BeCdSn2Sb4 (I-42m)

BeCdSn2Sb4 was built from BeCdSn2As4 (I-42m) by replacing As by Sb.

Method
We optimised the atoms and lattice with plane-wave r2SCAN in our DFT code, keeping the symmetry. We then ran MGGAC (VASP) on the result. For comparison we relaxed it with PBEsol (our DFT code) and the machine-learned potential MACE-MPA-0.

Computing times, on virtual CPUs of a shared AMD EPYC server
Method | k-points | One run
r2SCAN (our DFT code) | 8×8×8 | 2.8 min on 1 CPU
PBEsol (our DFT code) | 8×8×8 | 2.2 min on 1 CPU
revTPSS (VASP) | 8×8×8 | not given
MGGAC (VASP) | 8×8×8 | not given
HSE06 (our DFT code) | 8×8×8 | 68 s on 16 CPUs
MACE-MPA-0 | n/a | under 1 s on 1 CPU
One run is the wall time to compute the 8-atom cell from scratch, at fixed geometry with those k-points, plus any analysis of its bands, orbitals and charges, which differs between methods.

Spin-orbit coupling is left out of the properties listed below, though the crystal holds Sb. MGGAC is a meta-GGA whose exchange comes from a model hole and depends on the kinetic energy density alone.

Properties
Band gap (eV): r2SCAN gives 0.00, PBEsol gives 0.00, MGGAC gives 0.51
Formation energy (eV/atom): r2SCAN gives −0.052, PBEsol gives 0.026, MACE-MPA-0 gives −0.013
Volume per atom (Å³): r2SCAN gives 31.31, PBEsol gives 30.65, MACE-MPA-0 gives 31.71
Bulk modulus (GPa): PBEsol gives 47, MACE-MPA-0 gives 47
Harmonic-mean electron mass (m_e): MGGAC gives 0.133
Harmonic-mean hole mass (m_e): MGGAC gives 0.16
Shear modulus (GPa): PBEsol gives 24, MACE-MPA-0 gives 16
Debye temperature from elasticity (K): PBEsol gives 215, MACE-MPA-0 gives 178

It has no band gap in r2SCAN.

Stability
At 0 K, r2SCAN finds no imaginary vibration at the zone centre.

Structure
The crystal is tetragonal (I-42m). Its primitive cell in extended XYZ format, in Å:
8
Lattice="-3.1778 3.1778 6.2004 3.1778 -3.1778 6.2004 3.1778 3.1778 -6.2004" pbc="T T T"
Be 0 0 0
Sb -1.732 1.732 7.571
Sb 1.732 1.732 4.83
Sb 1.732 -1.732 7.571
Sb 1.445 1.445 -1.371
Cd 0 0 6.2
Sn 3.178 0 3.1
Sn 0 3.178 3.1

Be has 4 Sb at 2.46 Å; Cd has 4 Sb at 2.81 Å; Sn has 4 Sb at 2.84 Å.